Relaxed structures: MoRhCo2

In MoRhCo2, every Co atom was replaced by Ni or Ir. Each began in the structure of MoRhCo2, and the atoms and the lattice relaxed within its symmetry.

MoRhIr2 (P3m1), held on the lattice of MoRhCo2, relaxed in PBEsol (VASP):
{"group": "P3m1", "cell": {"a": 2.652, "c": 8.227}, "sites": [["Ir", "1b", "1/3", "2/3", 0.7477], ["Ir", "1c", "2/3", "1/3", 0.0028], ["Mo", "1b", "1/3", "2/3", 0.2526], ["Rh", "1c", "2/3", "1/3", 0.4969]]}
